Relaxed structures: Y2AgCu4Ga3

One point defect at a time was put into Y2AgCu4Ga3: Ga vacancy (5-fold site); Y vacancy; Ga-on-Y antisite. The perfect cell has 30 atoms. Its lattice was held, and the atoms relaxed.

Y2AgCu4Ga3 (P-4m2), relaxed in r2SCAN:
{"group": "P-4m2", "cell": {"a": 4.108, "c": 10.213}, "sites": [["Ag", "1c", 0.5, 0.5, 0.5], ["Cu", "1a", 0, 0, 0], ["Cu", "1b", 0.5, 0.5, 0], ["Cu", "2g", 0, 0.5, 0.356], ["Ga", "1d", 0, 0, 0.5], ["Ga", "2g", 0, 0.5, 0.1255], ["Y", "2g", 0, 0.5, 0.7605]]}

Y2AgCu4Ga3 (P-4m2), relaxed in PBEsol:
{"group": "P-4m2", "cell": {"a": 4.062, "c": 10.216}, "sites": [["Ag", "1c", 0.5, 0.5, 0.5], ["Cu", "1a", 0, 0, 0], ["Cu", "1b", 0.5, 0.5, 0], ["Cu", "2g", 0, 0.5, 0.3547], ["Ga", "1d", 0, 0, 0.5], ["Ga", "2g", 0, 0.5, 0.1261], ["Y", "2g", 0, 0.5, 0.7598]]}

A neutral Ga vacancy (5-fold site) in Y2AgCu4Ga3 (P-4m2), 30-atom cell, relaxed in r2SCAN:
29
Lattice="4.1079 4.1079 0 -8.2158 4.1079 0 0 0 10.2128" pbc="T T T"
Ga -6.185 4.115 1.216
Ga -2.031 4.101 1.216
Ga 2.054 4.108 1.188
Y -4.095 2.08 2.324
Y -4.121 6.136 2.324
Y 0 2.054 2.378
Cu -2.091 3.99 3.623
Cu 2.054 4.108 3.642
Cu -6.125 4.225 3.623
Ga -0.014 4.269 4.978
Ga -4.094 8.055 4.978
Ga -4.108 4.108 5.057
Ag -2.054 6.162 5.053
Ag -1.489 2.041 5.372
Ag 1.489 2.067 5.372
Cu -3.934 2.072 6.449
Cu -4.282 6.143 6.449
Y -6.136 4.046 7.707
Y 2.054 4.108 7.724
Y -2.079 4.17 7.707
Cu 0 2.054 8.348
Ga 0.063 6.125 8.877
Ga -4.171 6.198 8.877
Cu 0.006 0.177 10.028
Cu 1.845 2.049 10.043
Cu -1.845 2.059 10.043
Cu -0.006 3.931 10.028
Cu -4.108 4.108 10.145
Cu -2.054 6.162 10.13

A neutral Ga vacancy (5-fold site) in Y2AgCu4Ga3 (P-4m2), 30-atom cell, relaxed in PBEsol:
29
Lattice="4.0617 4.0617 0 -8.1233 4.0617 0 0 0 10.2162" pbc="T T T"
Ga -2.001 4.048 1.222
Ga -6.123 4.075 1.222
Ga 2.031 4.062 1.191
Y -4.054 2.056 2.339
Y -4.069 6.067 2.339
Y 0 2.031 2.408
Cu -2.061 3.936 3.614
Cu 2.031 4.062 3.632
Cu -6.062 4.187 3.614
Ga -0.009 4.23 4.994
Ga -4.053 7.955 4.994
Ga -4.062 4.062 5.053
Ag -2.031 6.092 5.057
Ag -1.476 2.018 5.39
Ag 1.476 2.043 5.39
Cu -3.894 2.063 6.481
Cu -4.229 6.06 6.481
Y -6.063 3.985 7.704
Y -2.06 4.139 7.704
Y 2.031 4.062 7.71
Cu 0 2.031 8.255
Ga -4.135 6.133 8.893
Ga 0.073 6.052 8.893
Cu 0.004 0.199 10.011
Cu -1.796 2.033 10.028
Cu 1.796 2.029 10.028
Cu -0.004 3.863 10.011
Cu -2.031 6.092 10.138
Cu -4.062 4.062 10.159

A neutral Y vacancy in Y2AgCu4Ga3 (P-4m2), 30-atom cell, relaxed in r2SCAN:
29
Lattice="4.1079 4.1079 0 -8.2158 4.1079 0 0 0 10.2128" pbc="T T T"
Cu -4.108 4.108 0.011
Ga -6.208 4.145 1.259
Ga -2.008 4.071 1.259
Ga 2.054 4.108 1.365
Y -4.122 2.081 2.451
Y -4.093 6.135 2.451
Cu -6.157 4.062 3.607
Cu -2.058 4.153 3.607
Cu 2.054 4.108 3.692
Ag 2 2.017 5.08
Ag -2 2.091 5.08
Ga -4.108 4.108 5.097
Ga -0.017 4.138 5.108
Ga -4.091 8.185 5.108
Ag -2.054 6.162 5.151
Cu -4.058 2.088 6.567
Cu 0 2.054 6.606
Cu -4.158 6.128 6.567
Y 2.054 4.108 7.741
Y -6.179 4.1 7.765
Y -2.037 4.115 7.765
Ga -4.123 2.081 8.917
Ga -4.093 6.135 8.917
Ga 0 2.054 8.971
Cu -2.079 2.008 10.206
Cu 2.079 2.1 10.206
Cu 0.05 4.14 10.199
Cu 4.058 4.076 10.199
Cu -2.054 6.162 10.205

A neutral Y vacancy in Y2AgCu4Ga3 (P-4m2), 30-atom cell, relaxed in PBEsol:
29
Lattice="4.0617 4.0617 0 -8.1233 4.0617 0 0 0 10.2162" pbc="T T T"
Cu -4.062 4.062 0.021
Cu -2.031 6.092 0.006
Ga -1.964 4.004 1.254
Ga -6.159 4.12 1.254
Ga 2.031 4.062 1.407
Y -4.082 2.065 2.455
Y -4.041 6.058 2.455
Cu -6.081 4.015 3.587
Cu -2.042 4.109 3.587
Cu 2.031 4.062 3.712
Ag -1.993 2.082 5.09
Ga -4.062 4.062 5.101
Ga -0.026 4.085 5.109
Ag -6.13 6.041 5.09
Ag -2.031 6.092 5.143
Ga -4.036 8.1 5.109
Cu 0 2.031 6.611
Cu -4.025 2.061 6.586
Cu -4.098 6.062 6.586
Y 2.031 4.062 7.713
Y -6.11 4.056 7.768
Y -2.013 4.067 7.768
Ga -4.081 2.06 8.916
Ga -4.042 6.063 8.916
Ga 0 2.031 8.959
Cu -2.057 1.959 10.202
Cu 2.057 2.102 10.202
Cu 3.986 4.03 10.196
Cu 0.075 4.093 10.196

A neutral Ga-on-Y antisite in Y2AgCu4Ga3 (P-4m2), 30-atom cell, relaxed in r2SCAN:
30
Lattice="4.1079 4.1079 0 -8.2158 4.1079 0 0 0 10.2128" pbc="T T T"
Cu -4.108 4.108 0
Ga 2.054 4.108 1.224
Ga -6.18 4.117 1.254
Ga -2.036 4.099 1.254
Y -4.121 2.092 2.433
Y -4.094 6.124 2.433
Ga 0 2.054 3.185
Cu -1.9 3.995 3.596
Cu 2.054 4.108 3.565
Cu -6.316 4.221 3.596
Ga -4.108 4.108 4.977
Ag -2.054 6.162 4.986
Ag -2.09 1.993 5.129
Ag 2.09 2.115 5.129
Ga 0.005 4.193 5.208
Ga -4.113 8.131 5.208
Cu 0 2.054 6.573
Cu -4.153 2.169 6.564
Cu -4.063 6.046 6.564
Y -6.176 4.111 7.716
Y -2.04 4.105 7.716
Y 2.054 4.108 7.753
Ga -4.144 2.084 8.9
Ga 0 2.054 8.933
Ga -4.072 6.132 8.9
Cu -2.088 2.065 10.147
Cu -6.128 6.151 10.147
Cu -0.005 4.137 10.163
Cu -2.054 6.162 10.205
Cu -4.103 8.186 10.163

A neutral Ga-on-Y antisite in Y2AgCu4Ga3 (P-4m2), 30-atom cell, relaxed in PBEsol:
30
Lattice="4.0617 4.0617 0 -8.1233 4.0617 0 0 0 10.2162" pbc="T T T"
Cu -4.062 4.062 0.009
Cu -2.031 6.092 0.001
Ga -2 4.038 1.258
Ga -6.124 4.085 1.258
Ga 2.031 4.062 1.296
Y -4.079 2.072 2.445
Y -4.044 6.051 2.445
Ga 0 2.031 2.92
Cu -1.896 3.974 3.587
Cu -6.227 4.149 3.587
Cu 2.031 4.062 3.613
Ga -4.062 4.062 4.987
Ag -2.031 6.092 5.01
Ag -2.054 2 5.13
Ag 2.054 2.061 5.13
Ga 0 4.13 5.202
Ga -4.062 8.055 5.202
Cu 0 2.031 6.585
Cu -4.101 2.143 6.583
Cu -4.022 5.98 6.583
Y -6.112 4.063 7.734
Y -2.012 4.06 7.734
Y 2.031 4.062 7.738
Ga 0 2.031 8.923
Ga -4.09 2.057 8.906
Ga -4.033 6.066 8.906
Cu -2.056 2.012 10.167
Cu 4.037 4.04 10.177
Cu 0.025 4.084 10.177
Cu -6.067 6.111 10.167
